Relaxed structures: Sn3Ge2Si

Films of Sn3Ge2Si with (010) faces were cut to different thicknesses. Hydrogen caps every broken bond. Indices refer to the conventional cell of the ordered crystal (Cm). The in-plane lattice was held at the bulk's, and all atoms relaxed.

Sn3Ge2Si (Cm), relaxed in r2SCAN (VASP):
{"group": "Cm", "cell": {"a": 14.211, "b": 4.303, "c": 6.103, "beta": 115.35}, "sites": [["Ge", "2a", 0.0061, 0.5, 0.2668], ["Ge", "2a", 0.169, 0.5, 0.6434], ["Si", "2a", 0.3267, 0.5, 0.5875], ["Sn", "2a", 0.1673, 0, 0.8947], ["Sn", "2a", 0.3392, 0, 0.357], ["Sn", "2a", 0.4918, 0.5, 0.0006]]}

Sn3Ge2Si (Cm), relaxed in PBEsol (GPAW):
{"group": "Cm", "cell": {"a": 14.167, "b": 4.29, "c": 6.082, "beta": 115.34}, "sites": [["Ge", "2a", 0.0058, 0.5, 0.266], ["Ge", "2a", 0.1689, 0.5, 0.6445], ["Si", "2a", 0.327, 0.5, 0.5871], ["Sn", "2a", 0.1673, 0, 0.8956], ["Sn", "2a", 0.3391, 0, 0.3566], ["Sn", "2a", 0.4918, 0.5, 0.0002]]}

The (010) surface of Sn3Ge2Si (Cm), 4.3 Å film, hydrogen-capped, relaxed in r2SCAN (VASP):
24
Lattice="12.843 0.0003 0 -0.009 6.1028 0 0 0 18.0249" pbc="T T F"
H 4.262 0.505 6.258
H 6.726 4.036 6.437
H 1.851 4.073 6.427
H 8.803 0.707 6.941
H 12.605 0.704 6.876
H 10.677 3.856 7.023
Sn 4.274 1.463 7.687
Sn 2.001 3.104 7.841
Sn 6.582 3.054 7.843
Si 8.697 1.596 8.135
Ge 12.712 1.598 8.127
Ge 10.673 2.928 8.254
Ge 4.247 5.98 9.77
Si 2.271 4.647 9.89
Ge 6.286 4.649 9.898
Sn 0.165 0.002 10.182
Sn 8.427 0.053 10.183
Sn 10.691 4.514 10.338
H 4.26 0.805 11.002
H 2.377 3.758 11.084
H 6.179 3.755 11.149
H 0.309 0.985 11.588
H 8.277 1.022 11.598
H 10.679 3.557 11.767

The (010) surface of Sn3Ge2Si (Cm), 4.3 Å film, hydrogen-capped, relaxed in PBEsol (GPAW):
24
Lattice="12.8038 -0.0004 0 -0.0093 6.0825 0 0 0 18.0249" pbc="T T F"
H 4.254 0.509 6.248
H 6.715 4.024 6.433
H 1.84 4.055 6.412
H 8.78 0.685 6.944
H 12.559 0.678 6.863
H 10.64 3.872 7.016
Sn 4.262 1.467 7.684
Sn 6.56 3.043 7.846
Sn 1.996 3.089 7.835
Si 8.664 1.586 8.149
Ge 12.676 1.589 8.13
Ge 10.641 2.929 8.265
Ge 4.234 5.97 9.76
Si 2.258 4.628 9.876
Ge 6.27 4.63 9.895
Sn 0.163 0.002 10.179
Sn 8.402 0.048 10.19
Sn 10.66 4.508 10.341
H 4.243 0.831 11.009
H 2.373 3.726 11.081
H 6.152 3.719 11.161
H 0.318 0.983 11.592
H 8.246 1.013 11.612
H 10.651 3.55 11.777

The (010) surface of Sn3Ge2Si (Cm), 6.4 Å film, hydrogen-capped, relaxed in r2SCAN (VASP):
30
Lattice="12.843 0.0003 0 -0.009 6.1028 0 0 0 20.1705" pbc="T T F"
H 4.25 0.429 6.551
H 2.074 4.136 6.584
H 6.502 4.088 6.556
H 12.822 0.738 6.716
H 10.678 3.773 6.721
H 8.599 0.726 6.782
Sn 4.274 1.423 7.958
Si 8.657 1.602 7.989
Ge 12.749 1.607 7.988
Ge 10.671 2.883 7.979
Sn 2.045 3.135 7.988
Sn 6.539 3.089 7.96
Sn 0.089 0.036 10.085
Sn 8.498 0.095 10.085
Sn 10.684 4.442 10.085
Ge 6.346 4.642 10.085
Si 2.216 4.653 10.085
Ge 4.25 5.957 10.085
Sn 4.274 1.423 12.212
Si 8.657 1.602 12.181
Ge 12.749 1.607 12.182
Ge 10.671 2.883 12.191
Sn 2.045 3.135 12.183
Sn 6.539 3.089 12.21
H 8.599 0.726 13.389
H 10.678 3.773 13.45
H 12.822 0.738 13.454
H 4.25 0.429 13.619
H 2.074 4.136 13.586
H 6.502 4.088 13.615

The (010) surface of Sn3Ge2Si (Cm), 6.4 Å film, hydrogen-capped, relaxed in PBEsol (GPAW):
30
Lattice="12.8038 -0.0004 0 -0.0093 6.0825 0 0 0 20.1705" pbc="T T F"
H 4.236 0.427 6.555
H 2.083 4.128 6.587
H 6.47 4.076 6.558
H 12.795 0.712 6.703
H 10.644 3.788 6.706
H 8.562 0.704 6.775
Sn 4.261 1.422 7.97
Si 8.623 1.593 7.995
Ge 12.717 1.6 7.992
Ge 10.639 2.88 7.981
Sn 2.044 3.124 7.995
Sn 6.513 3.076 7.969
Sn 0.085 0.037 10.085
Sn 8.474 0.093 10.085
Sn 10.651 4.428 10.085
Si 2.202 4.634 10.085
Ge 6.33 4.624 10.085
Ge 4.237 5.941 10.085
Sn 4.261 1.422 12.201
Si 8.623 1.593 12.176
Ge 12.717 1.6 12.179
Ge 10.639 2.88 12.19
Sn 2.044 3.124 12.176
Sn 6.513 3.076 12.201
H 8.562 0.704 13.396
H 12.795 0.712 13.467
H 10.644 3.788 13.465
H 4.236 0.427 13.615
H 2.083 4.128 13.583
H 6.47 4.076 13.612

The (010) surface of Sn3Ge2Si (Cm), 8.6 Å film, hydrogen-capped, relaxed in r2SCAN (VASP):
36
Lattice="12.843 0.0003 0 -0.009 6.1028 0 0 0 22.3162" pbc="T T F"
H 4.251 0.467 6.48
H 6.556 4.064 6.52
H 2.029 4.124 6.553
H 12.771 0.726 6.737
H 8.646 0.702 6.827
H 10.668 3.805 6.778
Sn 4.274 1.435 7.907
Sn 6.558 3.08 7.937
Si 8.674 1.595 8.024
Ge 12.732 1.605 8.004
Ge 10.669 2.899 8.026
Sn 2.027 3.129 7.961
Ge 4.248 5.944 10.017
Sn 0.089 0.049 10.115
Sn 8.501 0.105 10.136
Ge 6.35 4.643 10.055
Si 2.21 4.651 10.055
Sn 10.687 4.435 10.156
Sn 4.27 1.383 12.16
Sn 6.506 3.1 12.201
Sn 2.075 3.156 12.18
Si 8.636 1.6 12.262
Ge 12.776 1.592 12.261
Ge 10.674 2.893 12.299
Si 2.248 4.646 14.292
Ge 6.306 4.656 14.312
Ge 4.243 5.951 14.29
Sn 0.141 0.028 14.379
Sn 8.453 0.078 14.355
Sn 10.691 4.487 14.41
H 4.251 0.753 15.538
H 2.22 3.754 15.489
H 6.345 3.778 15.579
H 0.139 1.012 15.796
H 8.455 1.073 15.764
H 10.668 3.518 15.836

The (010) surface of Sn3Ge2Si (Cm), 8.6 Å film, hydrogen-capped, relaxed in PBEsol (GPAW):
36
Lattice="12.8038 -0.0004 0 -0.0093 6.0825 0 0 0 22.3162" pbc="T T F"
H 4.237 0.466 6.492
H 6.527 4.053 6.528
H 2.037 4.118 6.562
H 12.745 0.7 6.727
H 8.608 0.68 6.822
H 10.634 3.816 6.763
Sn 4.261 1.436 7.925
Si 8.639 1.585 8.032
Ge 12.7 1.596 8.012
Ge 10.636 2.895 8.03
Sn 2.026 3.118 7.974
Sn 6.532 3.068 7.951
Ge 4.235 5.931 10.025
Sn 0.086 0.048 10.119
Sn 8.476 0.101 10.139
Si 2.198 4.633 10.061
Ge 6.333 4.625 10.06
Sn 10.654 4.423 10.155
Sn 4.257 1.382 12.161
Sn 2.07 3.143 12.177
Sn 6.483 3.089 12.198
Si 8.605 1.592 12.255
Ge 12.739 1.584 12.256
Ge 10.642 2.889 12.291
Sn 8.433 0.076 14.342
Si 2.232 4.626 14.284
Ge 6.294 4.638 14.304
Ge 4.23 5.936 14.287
Sn 0.135 0.027 14.366
Sn 10.658 4.477 14.391
H 2.202 3.722 15.494
H 4.237 0.775 15.554
H 6.339 3.742 15.589
H 0.129 1.012 15.789
H 8.444 1.076 15.755
H 10.635 3.507 15.825
